Relaxed structures: Ta2Al

The outermost plane of Al on both faces of a (101) film of Ta2Al was replaced by B, Co or Ga. The film has 15 atoms in its cell. They relaxed, at the in-plane lattice that an earlier step gave it.

A (101) film of Ta2Al, about 10 Å thick, relaxed in PBEsol:
15
Lattice="5.1302 0 0 -1.2641 4.972 0 0 0 21.6637" pbc="T T F"
Al -0.445 4.432 6.576
Ta 2.172 3.333 6.733
Ta 4.452 1.701 7.458
Ta 1.92 1.234 8.501
Al 0.623 3.566 8.863
Ta 3.208 4.266 9.044
Ta 4.535 1.748 10.419
Al 1.968 2.607 10.832
Ta 0.503 4.883 11.245
Ta 3.27 4.218 12.62
Al 3.228 1.54 12.801
Ta 0.649 2.222 13.163
Ta 0.478 4.791 14.206
Ta 2.622 2.984 14.931
Al 4.331 0.719 15.088

A (101) film of Ta2Al, about 10 Å thick, relaxed in r2SCAN:
15
Lattice="5.1302 0 0 -1.2641 4.972 0 0 0 21.6637" pbc="T T F"
Al -0.451 4.436 6.563
Ta 2.165 3.347 6.699
Ta 4.456 1.712 7.419
Ta 1.929 1.231 8.483
Al 0.628 3.559 8.85
Ta 3.212 4.253 9.041
Ta 4.526 1.751 10.419
Al 1.958 2.595 10.832
Ta 0.508 4.876 11.245
Ta 3.257 4.218 12.623
Al 3.221 1.543 12.814
Ta 0.644 2.231 13.181
Ta 0.488 4.798 14.244
Ta 2.637 2.98 14.965
Al 4.337 0.714 15.101

A (101) film of Ta2Al, about 10 Å thick, with B for the outermost Al, relaxed in PBEsol:
15
Lattice="5.1302 0 0 -1.2641 4.972 0 0 0 21.5123" pbc="T T F"
Ta 2.246 3.938 6.742
B -0.73 4.46 7.165
Ta 4.415 1.689 7.371
Ta 1.926 1.158 8.292
Al 0.586 3.517 8.749
Ta 3.18 4.225 9.203
Ta 4.404 1.782 10.345
Al 1.827 2.426 10.756
Ta 0.568 4.765 11.167
Ta 3.237 4.181 12.309
Al 3.191 1.492 12.763
Ta 0.574 2.209 13.221
Ta 0.475 4.753 14.141
B 4.428 0.448 14.348
Ta 3.189 3.205 14.77

A (101) film of Ta2Al, about 10 Å thick, with B for the outermost Al, relaxed in r2SCAN:
15
Lattice="5.1302 0 0 -1.2641 4.972 0 0 0 21.5123" pbc="T T F"
Ta 2.235 3.928 6.711
B -0.725 4.44 7.129
Ta 4.427 1.698 7.336
Ta 1.934 1.153 8.28
Al 0.589 3.508 8.738
Ta 3.183 4.226 9.177
Ta 4.415 1.781 10.359
Al 1.837 2.439 10.756
Ta 0.565 4.775 11.153
Ta 3.238 4.183 12.335
Al 3.181 1.493 12.774
Ta 0.567 2.216 13.232
Ta 0.481 4.766 14.176
B 4.408 0.448 14.384
Ta 3.183 3.191 14.801

A (101) film of Ta2Al, about 10 Å thick, with Co for the outermost Al, relaxed in PBEsol:
15
Lattice="5.1302 0 0 -1.2641 4.972 0 0 0 21.5123" pbc="T T F"
Ta 2.12 3.571 6.663
Co -0.71 4.426 6.908
Ta 4.488 1.736 7.374
Ta 1.948 1.217 8.339
Al 0.645 3.562 8.795
Ta 3.241 4.25 9.064
Ta 4.482 1.771 10.343
Al 1.914 2.537 10.756
Ta 0.538 4.838 11.169
Ta 3.246 4.246 12.448
Al 3.22 1.56 12.718
Ta 0.626 2.245 13.173
Ta 0.503 4.835 14.139
Co 4.391 0.459 14.604
Ta 2.865 2.992 14.849

A (101) film of Ta2Al, about 10 Å thick, with Co for the outermost Al, relaxed in r2SCAN:
15
Lattice="5.1302 0 0 -1.2641 4.972 0 0 0 21.5123" pbc="T T F"
Ta 2.114 3.566 6.628
Co -0.719 4.432 6.883
Ta 4.49 1.751 7.33
Ta 1.95 1.21 8.334
Al 0.647 3.554 8.78
Ta 3.241 4.251 9.047
Ta 4.483 1.773 10.349
Al 1.916 2.541 10.756
Ta 0.54 4.839 11.164
Ta 3.248 4.246 12.465
Al 3.211 1.56 12.733
Ta 0.618 2.245 13.178
Ta 0.516 4.84 14.182
Co 4.398 0.453 14.629
Ta 2.862 2.985 14.884

A (101) film of Ta2Al, about 10 Å thick, with Ga for the outermost Al, relaxed in PBEsol:
15
Lattice="5.1302 0 0 -1.2641 4.972 0 0 0 21.5123" pbc="T T F"
Ga -0.454 4.409 6.556
Ta 2.158 3.503 6.693
Ta 4.446 1.677 7.386
Ta 1.928 1.235 8.355
Al 0.605 3.558 8.805
Ta 3.192 4.258 9.033
Ta 4.495 1.761 10.342
Al 1.924 2.551 10.756
Ta 0.525 4.847 11.171
Ta 3.267 4.2 12.479
Al 3.225 1.521 12.708
Ta 0.648 2.23 13.157
Ta 0.456 4.779 14.126
Ta 2.79 3.012 14.819
Ga 4.311 0.704 14.956

A (101) film of Ta2Al, about 10 Å thick, with Ga for the outermost Al, relaxed in r2SCAN:
15
Lattice="5.1302 0 0 -1.2641 4.972 0 0 0 21.5123" pbc="T T F"
Ga -0.466 4.416 6.54
Ta 2.146 3.508 6.659
Ta 4.45 1.695 7.348
Ta 1.937 1.23 8.343
Al 0.611 3.552 8.793
Ta 3.194 4.247 9.025
Ta 4.491 1.763 10.343
Al 1.92 2.545 10.756
Ta 0.528 4.844 11.17
Ta 3.255 4.199 12.487
Al 3.218 1.525 12.719
Ta 0.641 2.238 13.169
Ta 0.473 4.788 14.165
Ta 2.798 3.002 14.853
Ga 4.321 0.693 14.972
